Crystal record: In2Al2S3Se (Pm)

This crystal was derived from In2Ga2S3Se (Pm; itself made from InS by substitution) by replacing Ga by Al.

How was it computed?
The geometry is from PBEsol (VASP, 450 eV cutoff) under symmetry constraints. Single-point runs followed with G0W0@PBE (VASP) and the hybrid HSE06@PBE (GPAW).

Computing times, on virtual CPUs of a shared server
Method | k-points | One run
PBEsol (VASP) | 6×7×3 | not given
HSE06@PBE (GPAW) | 4×4×2 | 3 min on 2 CPUs
G0W0@PBE (VASP) | 3×3×1 | not given
One run is the wall time to compute the 8-atom cell from scratch, at fixed geometry with those k-points, plus any analysis of its bands, orbitals and charges, which differs between methods.

The G0W0@PBE k-mesh misses a band edge, which was reached by a step of 0.23 eV along the PBEsol bands. The HSE06@PBE k-mesh misses a band edge, which was reached by a step of 0.43 eV along the PBEsol bands. The formation energy's elemental references include the S8 molecule. In PBEsol, the valence edge lies off the points of symmetry and was only roughly located, which at times puts the hole mass 10% or more off.

Where are the atoms?
The crystal is monoclinic (Pm). Its primitive cell in POSCAR format:
In2Al2S3Se
1.0
4.5397 0 0.0205
0 3.7989 0
0.0383 0 10.285
S Al Se In
3 2 1 2
Direct
0.4395 0.5 0.1628
0.0203 0 0.6483
0.9364 0 0.3393
0.6398 0.5 0.3681
0.1434 0 0.1331
0.5145 0.5 0.8529
0.3861 0.5 0.6039
0.9199 0 0.8916

What is known of its stability?
At 0 K, PBEsol finds no imaginary vibration at the zone centre.

What does the calculation predict?
Property | Method and value
Band gap (eV) | PBEsol gives 1.34, G0W0@PBE gives 2.06, HSE06@PBE gives 2.10
Formation energy (eV/atom) | PBEsol gives −0.641
Volume per atom (Å³) | PBEsol gives 22.17
Mean static permittivity | PBEsol gives 15.8
Bulk modulus (GPa) | PBEsol gives 32
Harmonic-mean hole mass (m_e) | PBEsol gives 0.51
Mean electronic permittivity | PBEsol gives 9.49

In PBEsol the gap is indirect; the valence edge is mainly S p and Se p. LAK in the program VASP has no result, as it relaxes the crystal to another structure. The machine-learned potential PET-OMat-S has no result, as it relaxes the crystal to another structure.